Relaxed structures: GeSi4

In GeSi4, one Ge atom in 6 was replaced by Al or Bi. All runs used one cell of 30 atoms, in which the atoms and the lattice relaxed.

GeSi4 (Cm), relaxed in PBEsol (VASP):
{"group": "Cm", "cell": {"a": 6.702, "b": 19.361, "c": 3.871, "beta": 125.24}, "sites": [["Ge", "4b", 0.4999, 0.3992, 0.4998], ["Si", "2a", 0.2542, 0, 0.7543], ["Si", "2a", 0.4996, 0, 0.4996], ["Si", "4b", 0.0002, 0.3, 0.5001], ["Si", "4b", 0.2441, 0.4, 0.7441], ["Si", "4b", 0.254, 0.2018, 0.7541]]}

Al substituting for Ge in GeSi4 (Cm), 1 in 6, relaxed in PBEsol (VASP):
30
Lattice="-3.8848 0.0002 -5.4973 -7.7238 -0.0001 5.4649 1.9423 9.7098 2.7483" pbc="T T T"
Si -3.878 1.937 -4.097
Si -3.865 3.882 -2.765
Si -3.881 0 -2.744
Si -5.824 0.005 -1.399
Si -5.804 3.914 -1.419
Si -1.936 3.927 -1.403
Si -1.96 7.77 -1.313
Ge -9.666 1.979 -0.046
Ge -5.808 1.962 -0.011
Ge -1.923 1.962 -0.015
Si -5.805 5.813 -0.027
Si -1.939 5.829 0.002
Si -7.739 5.751 1.323
Si -3.881 5.786 1.35
Si 0.007 5.794 1.349
Si 0.008 9.709 1.349
Si -7.758 1.926 1.381
Si -3.863 1.948 1.384
Si -7.706 0.003 2.721
Si -3.863 0.013 2.724
Si -7.725 3.862 2.703
Si -3.865 3.88 2.737
Al -7.72 7.747 2.706
Ge -3.866 7.753 2.736
Ge 0.015 7.754 2.747
Si -5.797 0.032 4.077
Si -5.814 3.934 4.073
Si -1.932 7.768 4.148
Si -5.788 7.768 4.17
Si -5.765 5.821 5.467

Bi substituting for Ge in GeSi4 (Cm), 1 in 6, relaxed in PBEsol (VASP):
30
Lattice="-3.8881 0 -5.5138 -7.806 -0.001 5.5348 1.9449 9.7113 2.7564" pbc="T T T"
Si -3.891 1.943 -4.106
Si -3.887 3.874 -2.759
Si -3.909 0.04 -2.71
Si -5.851 0.021 -1.383
Si -1.944 0.007 -1.401
Si -5.831 3.903 -1.414
Si -1.947 3.921 -1.408
Si -2.147 7.768 -1.181
Ge -9.752 2.013 0.036
Ge -5.854 1.968 0.024
Ge -1.945 1.969 -0.003
Si -5.809 5.804 -0.026
Si -1.967 5.785 0.047
Si -7.775 5.58 1.238
Si -7.806 1.94 1.414
Si -3.888 1.958 1.403
Si -3.909 5.766 1.381
Si 0 5.783 1.362
Si -3.862 0.019 2.729
Ge -3.871 7.753 2.747
Ge -0.043 7.754 2.748
Si -7.82 0.036 2.777
Si -7.808 3.832 2.792
Si -3.908 3.871 2.782
Bi -7.819 7.756 2.775
Si -5.83 0.216 3.985
Si -5.862 3.922 4.109
Si -1.956 7.767 4.178
Si -5.662 7.767 4.318
Si -5.874 5.786 5.534
